Crystal record: K2NaUCl6 (Fm-3m)

This crystal was built from Cs2NaUCl6 (Fm-3m) by replacing Cs by K.

Our DFT code relaxed the cell in PBEsol, with our DFT code's soft PAW datasets, plane waves to 420 eV, Gaussian smearing of 0.02 eV. That geometry also served for the hybrid HSE06 (VASP).

Computing times, on virtual CPUs of a shared AMD EPYC server
Method | k-points | One run
PBEsol (our DFT code) | 4×4×4 | 43 s on 1 CPU
r2SCAN (VASP) | 4×4×4 | not given
OFR2 (VASP) | 4×4×4 | not given
HSE06 (VASP) | 2×2×2 | not given
One run is the wall time to compute the 10-atom cell from scratch, at fixed geometry with those k-points, plus any analysis of its bands, orbitals and charges, which differs between methods.

A machine-learned potential finds that this structure, once disturbed, distorts and gains at least 47 meV per atom. In compounds of U, Np and Pu the orbital moment opposes the spin and is usually the larger, so a spin moment doesn't compare with a measured moment. Spin-orbit coupling is strong in a 5f shell, and a method leaves it out unless its name or settings say otherwise. Spin-orbit coupling splits 5f bands by about 1 eV, so the gaps, masses and densities of states of a method without it are rough. PBEsol: Without a Hubbard U, the 5f levels lie too near the Fermi level, and PBEsol's volumes for magnetic 5f compounds are typically 4 to 5% below the measured ones. HSE06: A partly filled 5f shell can settle in one of several states, which need not be the lowest, nor the same in every cell. Bulk K2NaUCl6 was computed with parallel spins. At its relaxed geometry under PBEsol, the lower of two antiparallel starts ends within 15 meV per magnetic atom, so the true order is left open.

Method | Band gap (eV) | Formation energy (eV/atom) | Spin moment per atom (μB) | Volume per atom (Å³)
PBEsol | 0.20 | −1.765 | 0.30 | 30.97
HSE06 | 2.12 | n/a | 0.30 | n/a

The PBEsol gap is so narrow that the bands may be crossed or inverted. In VASP, PBEsol gives a band gap of 0.07 eV. The hybrid HISS in our DFT code has no result, as its electronic state failed the program's own checks.

At 0 K, PBEsol finds it unstable, with imaginary vibration at the zone centre (down to 65i cm⁻¹).

The crystal is cubic, Fm-3m (No. 225), with a = 10.740 Å. Its sites are Na 4b (0, 0, 1/2); Cl 24e (0, 0, 0.2507); K 8c (1/4, 1/4, 1/4); U 4a (0, 0, 0).